Relaxed structures: Cr2Ir

In Cr2Ir, every Cr atom was replaced by V or Mn. Each began in the structure of Cr2Ir, and the atoms and the lattice relaxed within its symmetry.

Cr2Ir (Fd-3m), relaxed in PBEsol (our DFT code):
{"group": "Fd-3m", "origin": 2, "cell": {"a": 6.603}, "sites": [["Cr", "16d", 0, 0, 0.5], ["Ir", "8a", 0.125, 0.125, 0.125]]}

Cr2Ir (Fd-3m), relaxed in BEEF-vdW (VASP):
{"group": "Fd-3m", "origin": 2, "cell": {"a": 6.691}, "sites": [["Cr", "16c", 0, 0, 0], ["Ir", "8b", 0.125, 0.125, 0.625]]}

V2Ir (Fd-3m), relaxed in PBEsol (our DFT code):
{"group": "Fd-3m", "origin": 2, "cell": {"a": 6.765}, "sites": [["Ir", "8b", 0.125, 0.125, 0.625], ["V", "16c", 0, 0, 0]]}

V2Ir (Fd-3m), relaxed in BEEF-vdW (VASP):
{"group": "Fd-3m", "origin": 2, "cell": {"a": 6.86}, "sites": [["Ir", "8a", 0.125, 0.125, 0.125], ["V", "16d", 0, 0, 0.5]]}

V2Ir (Fd-3m), relaxed in r2SCAN (our DFT code):
{"group": "Fd-3m", "origin": 2, "cell": {"a": 6.8}, "sites": [["Ir", "8a", 0.125, 0.125, 0.125], ["V", "16d", 0, 0, 0.5]]}

Mn2Ir (Fd-3m), spin-polarized, relaxed in PBEsol (our DFT code):
{"group": "Fd-3m", "origin": 2, "cell": {"a": 6.532}, "sites": [["Ir", "8b", 0.125, 0.125, 0.625], ["Mn", "16c", 0, 0, 0]]}

Mn2Ir (Fd-3m), spin-polarized, relaxed in BEEF-vdW (VASP):
{"group": "Fd-3m", "origin": 2, "cell": {"a": 6.636}, "sites": [["Ir", "8a", 0.125, 0.125, 0.125], ["Mn", "16d", 0, 0, 0.5]]}

Mn2Ir (Fd-3m), spin-polarized, relaxed in r2SCAN (our DFT code) (doubtful):
{"group": "Fd-3m", "origin": 2, "cell": {"a": 6.592}, "sites": [["Ir", "8a", 0.125, 0.125, 0.125], ["Mn", "16d", 0, 0, 0.5]]}

V2Ir (Fd-3m), held on the lattice of Cr2Ir, relaxed in PBEsol (our DFT code):
{"group": "Fd-3m", "origin": 2, "cell": {"a": 6.603}, "sites": [["Ir", "8b", 0.125, 0.125, 0.625], ["V", "16c", 0, 0, 0]]}

V2Ir (Fd-3m), held on the lattice of Cr2Ir, relaxed in BEEF-vdW (VASP):
{"group": "Fd-3m", "origin": 2, "cell": {"a": 6.691}, "sites": [["Ir", "8a", 0.125, 0.125, 0.125], ["V", "16d", 0, 0, 0.5]]}

V2Ir (Fd-3m), held on the lattice of Cr2Ir, relaxed in r2SCAN (our DFT code):
{"group": "Fd-3m", "origin": 2, "cell": {"a": 6.631}, "sites": [["Ir", "8a", 0.125, 0.125, 0.125], ["V", "16d", 0, 0, 0.5]]}
